Crystal record: Al5As4Sb (I-4m2)

The starting structure is that of AlAs (F-43m), with 1/5 of the As replaced by Sb in one ordered arrangement.

The geometry is from PBEsol (VASP, 370 eV cutoff) under symmetry constraints. Single-point runs followed with the hybrid HSE06 (VASP). Values from the machine-learned potential MACE-MPA-0 follow a separate relaxation.

Computing times, on virtual CPUs of a shared server
Method | k-points | One run
PBEsol (VASP) | 6×6×6 | 63 s on 1 CPU
r2SCAN (VASP) | 6×6×6 | 4.4 min on 1 CPU
HSE06 (VASP) | 3×3×3 | 5.2 min on 1 CPU
MACE-MPA-0 | n/a | under 1 s on 1 CPU
One run is the wall time to compute the 10-atom cell from scratch, at fixed geometry with those k-points, plus any analysis of its bands, orbitals and charges, which differs between methods.

Spin-orbit coupling is left out of the properties listed below, though the crystal holds Sb. The hardness isn't simulated, but is estimated as 0.151 times the shear modulus, by Teter's empirical rule. In tests on known covalent crystals, that was typically within 20% of the measured hardness, and at times 50% off. It leaves out the hardening of real samples by alloying, dopants and other defects.

{"space_group": "I-4m2 (No. 119)", "abc_angstrom": [4.091, 4.091, 28.825], "angles": [90, 90, 90], "sites": [["Al", "4e", 0, 0, 0.3066], ["Al", "4e", 0, 0, 0.0966], ["Al", "2b", 0, 0, 0.5], ["As", "4f", 0, 0.5, 0.145], ["As", "4f", 0.5, 0, 0.0483], ["Sb", "2d", 0.5, 0, 0.25]]}

At 0 K, PBEsol finds no imaginary vibration at the zone centre.

Property | PBEsol | HSE06 | MACE-MPA-0
Band gap (eV) | 1.04 | 1.84 | n/a
Formation energy (eV/atom) | −0.349 | n/a | −0.406
Volume per atom (Å³) | 24.12 | n/a | 24.47
Bulk modulus (GPa) | 68 | n/a | 74
Vickers hardness estimate (GPa) | 5.5 | n/a | 4.8
Harmonic-mean electron mass (m_e) | 0.349 | n/a | n/a

In PBEsol the gap is indirect; the valence edge is mainly Sb p and As p; the conduction edge is mainly Al p and As s.